Relaxed structures: Al

A uniaxial stress strained pure Al along [110]. Positive strain is tensile. The atoms and the rest of the lattice relaxed, so that the only stress is the imposed one.

Al (Fm-3m), -1% uniaxial strain along [110], relaxed in PBEsol (our DFT code):
{"group": "Immm", "cell": {"a": 2.81, "b": 2.85, "c": 4.018}, "sites": [["Al", "2a", 0, 0, 0]]}

Al (Fm-3m), -1% uniaxial strain along [110], relaxed in RPBE (VASP):
{"group": "Immm", "cell": {"a": 2.843, "b": 2.884, "c": 4.063}, "sites": [["Al", "2a", 0, 0, 0]]}

Al (Fm-3m), -1% uniaxial strain along [110], relaxed in r2SCAN (our DFT code):
{"group": "Immm", "cell": {"a": 2.796, "b": 2.833, "c": 4.0}, "sites": [["Al", "2a", 0, 0, 0]]}

Al (Fm-3m), -1% uniaxial strain along [110], relaxed in revPBE (SIESTA):
{"group": "Immm", "cell": {"a": 2.82, "b": 2.86, "c": 4.032}, "sites": [["Al", "2a", 0, 0, 0]]}

Al (Fm-3m), -0.5% uniaxial strain along [110], relaxed in PBEsol (our DFT code):
{"group": "Immm", "cell": {"a": 2.825, "b": 2.843, "c": 4.016}, "sites": [["Al", "2a", 0, 0, 0]]}

Al (Fm-3m), -0.5% uniaxial strain along [110], relaxed in RPBE (VASP):
{"group": "Immm", "cell": {"a": 2.857, "b": 2.878, "c": 4.062}, "sites": [["Al", "2a", 0, 0, 0]]}

Al (Fm-3m), -0.5% uniaxial strain along [110], relaxed in r2SCAN (our DFT code):
{"group": "Immm", "cell": {"a": 2.81, "b": 2.827, "c": 3.997}, "sites": [["Al", "2a", 0, 0, 0]]}

Al (Fm-3m), -0.5% uniaxial strain along [110], relaxed in revPBE (SIESTA):
{"group": "Immm", "cell": {"a": 2.834, "b": 2.853, "c": 4.03}, "sites": [["Al", "2a", 0, 0, 0]]}

Al (Fm-3m), +0.5% uniaxial strain along [110], relaxed in PBEsol (our DFT code):
{"group": "Immm", "cell": {"a": 2.835, "b": 2.853, "c": 4.013}, "sites": [["Al", "2a", 0, 0, 0]]}

Al (Fm-3m), +0.5% uniaxial strain along [110], relaxed in r2SCAN (our DFT code):
{"group": "Immm", "cell": {"a": 2.821, "b": 2.838, "c": 3.991}, "sites": [["Al", "2a", 0, 0, 0]]}

Al (Fm-3m), +0.5% uniaxial strain along [110], relaxed in revPBE (SIESTA):
{"group": "Immm", "cell": {"a": 2.844, "b": 2.863, "c": 4.027}, "sites": [["Al", "2a", 0, 0, 0]]}

Al (Fm-3m), +1% uniaxial strain along [110], relaxed in PBEsol (our DFT code):
{"group": "Immm", "cell": {"a": 2.828, "b": 2.867, "c": 4.012}, "sites": [["Al", "2a", 0, 0, 0]]}

Al (Fm-3m), +1% uniaxial strain along [110], relaxed in RPBE (VASP):
{"group": "Immm", "cell": {"a": 2.859, "b": 2.9, "c": 4.06}, "sites": [["Al", "2a", 0, 0, 0]]}

Al (Fm-3m), +1% uniaxial strain along [110], relaxed in r2SCAN (our DFT code):
{"group": "Immm", "cell": {"a": 2.816, "b": 2.852, "c": 3.988}, "sites": [["Al", "2a", 0, 0, 0]]}

Al (Fm-3m), +1% uniaxial strain along [110], relaxed in revPBE (SIESTA):
{"group": "Immm", "cell": {"a": 2.838, "b": 2.877, "c": 4.026}, "sites": [["Al", "2a", 0, 0, 0]]}

Al (Fm-3m), +1% uniaxial strain along [110], other dimensions held, relaxed in PBEsol (our DFT code):
{"group": "Immm", "cell": {"a": 2.839, "b": 2.867, "c": 4.015}, "sites": [["Al", "2a", 0, 0, 0]]}

Al (Fm-3m), +1% uniaxial strain along [110], other dimensions held, relaxed in RPBE (VASP):
{"group": "Immm", "cell": {"a": 2.872, "b": 2.9, "c": 4.061}, "sites": [["Al", "2a", 0, 0, 0]]}

Al (Fm-3m), +1% uniaxial strain along [110], other dimensions held, relaxed in r2SCAN (our DFT code):
{"group": "Immm", "cell": {"a": 2.824, "b": 2.852, "c": 3.994}, "sites": [["Al", "2a", 0, 0, 0]]}

Al (Fm-3m), +1% uniaxial strain along [110], other dimensions held, relaxed in revPBE (SIESTA):
{"group": "Immm", "cell": {"a": 2.849, "b": 2.877, "c": 4.029}, "sites": [["Al", "2a", 0, 0, 0]]}
